Relaxed structures: Pb5S4Se

One point defect at a time was put into Pb5S4Se: S vacancy (site 2 of 2); Li interstitial. The perfect cell has 30 atoms. Its lattice was held, and the atoms relaxed.

A neutral S vacancy (site 2 of 2) in Pb5S4Se (C2/m), 30-atom cell, relaxed in PBEsol (Quantum ESPRESSO):
29
Lattice="-6.2972 -3.6357 0 6.2972 -3.6357 0 2.0991 1.2119 17.1327" pbc="T T T"
Pb 2.097 -3.682 0.058
Pb -6.257 -3.612 0.065
Pb -2.14 -3.614 0.058
S -0.007 -2.411 1.683
S 4.206 -2.437 1.683
Pb 0.038 -4.866 3.321
Pb -2.136 -1.233 3.314
Pb 2.102 -1.169 3.321
S -2.075 -3.648 4.998
S 2.1 -3.609 4.998
S -0.026 -0.015 4.985
Pb -4.194 -2.422 6.704
Pb 0.001 -2.421 6.728
Pb 4.201 -2.424 6.728
Se 0.007 -4.85 8.544
Se -2.106 -1.216 8.537
Se 2.1 -1.205 8.544
Pb -2.096 -3.642 10.389
Pb 2.095 -3.63 10.389
Pb -0.003 -0.002 10.391
S -4.184 -2.416 12.097
S -0.009 -2.421 12.084
S 4.196 -2.433 12.084
Pb -0.001 -4.851 13.784
Pb -2.105 -1.215 13.804
Pb 2.095 -1.211 13.784
S -2.1 -3.665 15.504
S 2.073 -3.622 15.504
S 0.031 0.018 15.517

A neutral Li interstitial in Pb5S4Se (C2/m), 30-atom cell, relaxed in PBEsol (Quantum ESPRESSO):
31
Lattice="-6.2972 -3.6357 0 6.2972 -3.6357 0 2.0991 1.2119 17.1327" pbc="T T T"
Pb -6.292 -3.633 0.011
Pb -2.104 -3.634 0.002
Pb 2.097 -3.641 0.002
S -4.198 -2.424 1.673
S 0 -2.425 1.68
S 4.197 -2.423 1.68
Pb -0.007 -4.844 3.332
Pb -2.094 -1.209 3.331
Pb 2.099 -1.22 3.332
S -2.073 -3.651 5.039
S 2.099 -3.605 5.039
S -0.03 -0.017 5.04
Pb -4.202 -2.426 6.496
Pb -0.005 -2.424 6.737
Pb 4.195 -2.428 6.737
Se 0.071 -4.884 8.561
Se -2.167 -1.251 8.559
Se 2.103 -1.132 8.561
Li -4.192 -2.42 9.522
Pb -1.86 -3.774 10.467
Pb 2.099 -3.36 10.467
Pb -0.236 -0.136 10.458
S -4.194 -2.421 11.991
S 0.001 -2.424 12.147
S 4.199 -2.423 12.147
Pb 0.06 -4.884 13.807
Pb -2.158 -1.246 13.808
Pb 2.097 -1.142 13.807
S -2.092 -3.639 15.446
S 2.099 -3.628 15.446
S -0.008 -0.005 15.447
